Relaxed structures from a DFT study of Ga on Si's site in SiO2 (P3221)

They can include metastable forms and reference structures, such as a clean host or a free molecule. Learned potentials proposed many of the starting structures, and made any amorphous part.

A periodic cell (GaO48Si23, charge -3), relaxed in HSE06:
72
Lattice="-4.9196 -8.521 0 -9.8392 0 0 0 0 -10.8317" pbc="T T T"
Si -13.392 -6.37 -10.797
Si -10.918 -1.971 -10.763
Si -8.571 -6.37 -10.706
Si -6.073 -1.596 -10.623
O -4.431 -1.647 -10.253
O -11.942 -6.217 -10.173
O -9.459 -1.713 -10.189
O -7.08 -6.078 -10.147
O -6.308 -0.131 -9.815
O -4.621 -6.747 -9.638
O -7.057 -2.497 -9.628
O -2.061 -2.411 -9.564
O -9.445 -6.93 -9.517
Si -11.071 -7.138 -9.053
Si -6.047 -6.465 -8.973
Si -8.487 -2.219 -8.951
Si -3.564 -2.155 -9.031
O -9.114 -3.653 -8.467
O -4.137 -3.513 -8.375
O -6.53 -7.82 -8.247
O -10.852 -5.66 -7.971
O -5.994 -5.275 -7.884
O -8.509 -1.175 -7.772
O -3.513 -1.06 -7.836
Si -10.03 -4.449 -7.397
Ga -12.352 -8.227 -7.339
Si -5.109 -4.093 -7.227
Si -2.512 -0.022 -7.135
O -11.033 -3.363 -6.681
O -6.062 -2.951 -6.622
O -13.661 -7.216 -6.456
O -8.289 -7.457 -6.334
O -9.008 -4.932 -6.198
O -1.595 -0.816 -6.082
O -4.231 -4.653 -5.999
O -6.546 -0.44 -5.847
Si -11.022 -2.265 -5.515
Si -8.533 -6.206 -5.364
Si -3.722 -6.073 -5.395
Si -6.11 -1.872 -5.396
O -9.564 -2.173 -4.872
O -12.069 -5.782 -4.805
O -4.624 -1.822 -4.735
O -7.168 -5.845 -4.582
O -9.633 -6.64 -4.271
O -2.203 -2.66 -4.322
O -7.065 -2.513 -4.228
O -4.648 -6.415 -4.099
Si -11.098 -6.359 -3.668
Si -8.545 -2.306 -3.648
Si -3.6 -2.29 -3.603
Si -6.099 -6.282 -3.448
O -11.704 -7.697 -3.055
O -6.53 -7.717 -2.851
O -8.931 -3.593 -2.751
O -4.118 -3.561 -2.788
O -8.69 -0.961 -2.773
O -3.375 -1.07 -2.574
O -10.931 -5.275 -2.482
O -6.069 -5.201 -2.266
Si -7.641 -0.013 -1.976
Si -7.46 -8.482 -1.781
Si -9.958 -4.264 -1.7
Si -5.034 -4.146 -1.567
O -6.619 -0.937 -1.22
O -13.455 -7.531 -1.095
O -8.465 -7.437 -1.101
O -10.898 -3.128 -1.058
O -5.82 -3.082 -0.755
O -9.131 -5.014 -0.554
O -3.996 -4.986 -0.649
O -1.617 -0.627 -0.644

A periodic cell (GaO48Si23, charge -3), relaxed in DD-RSH-CAM:
72
Lattice="-4.9196 -8.521 0 -9.8392 0 0 0 0 -10.8317" pbc="T T T"
Si -13.425 -6.391 -10.809
Si -10.929 -2.004 -10.762
Si -8.58 -6.411 -10.716
Si -6.101 -1.572 -10.622
O -4.497 -1.606 -10.194
O -12.014 -6.227 -10.138
O -7.143 -6.106 -10.084
O -9.52 -1.727 -10.127
O -6.38 -0.108 -9.868
O -4.687 -6.756 -9.703
O -7.109 -2.455 -9.668
O -9.521 -6.94 -9.592
O -2.127 -2.382 -9.616
Si -11.104 -7.137 -9.076
Si -6.055 -6.445 -8.973
Si -3.585 -2.099 -9.029
Si -8.505 -2.209 -8.943
O -9.1 -3.626 -8.43
O -4.122 -3.424 -8.325
O -6.5 -7.746 -8.171
O -10.816 -5.638 -8.033
O -5.927 -5.228 -7.95
O -3.466 -0.984 -7.885
O -8.465 -1.161 -7.791
Si -9.997 -4.474 -7.407
Ga -12.326 -8.238 -7.319
Si -5.075 -4.083 -7.234
Si -2.47 -0.017 -7.123
O -10.963 -3.424 -6.632
O -6.028 -2.992 -6.582
O -13.591 -7.239 -6.411
O -8.223 -7.513 -6.252
O -8.977 -5.02 -6.258
O -1.573 -0.893 -6.151
O -4.208 -4.697 -6.051
O -6.527 -0.498 -5.88
Si -11.036 -2.304 -5.518
Si -8.547 -6.244 -5.36
Si -3.731 -6.08 -5.389
Si -6.127 -1.909 -5.389
O -9.642 -2.177 -4.788
O -12.131 -5.786 -4.73
O -4.695 -1.856 -4.663
O -7.25 -5.859 -4.512
O -2.276 -2.662 -4.394
O -9.699 -6.64 -4.339
O -7.136 -2.516 -4.281
O -4.726 -6.385 -4.162
Si -11.106 -6.341 -3.659
Si -8.563 -2.281 -3.636
Si -3.604 -2.271 -3.601
Si -6.122 -6.237 -3.441
O -11.669 -7.652 -2.987
O -6.493 -7.639 -2.777
O -8.633 -0.921 -2.809
O -8.917 -3.524 -2.694
O -4.072 -3.495 -2.717
O -3.299 -1.02 -2.655
O -10.861 -5.239 -2.53
O -6.035 -5.121 -2.322
Si -7.612 -0.008 -1.971
Si -7.411 -8.487 -1.793
Si -9.917 -4.27 -1.697
Si -5.014 -4.122 -1.56
O -6.634 -0.977 -1.235
O -13.417 -7.555 -1.078
O -8.406 -7.499 -1.056
O -10.847 -3.193 -0.992
O -4.025 -5.038 -0.687
O -5.771 -3.084 -0.72
O -1.588 -0.705 -0.715
O -9.098 -5.085 -0.615
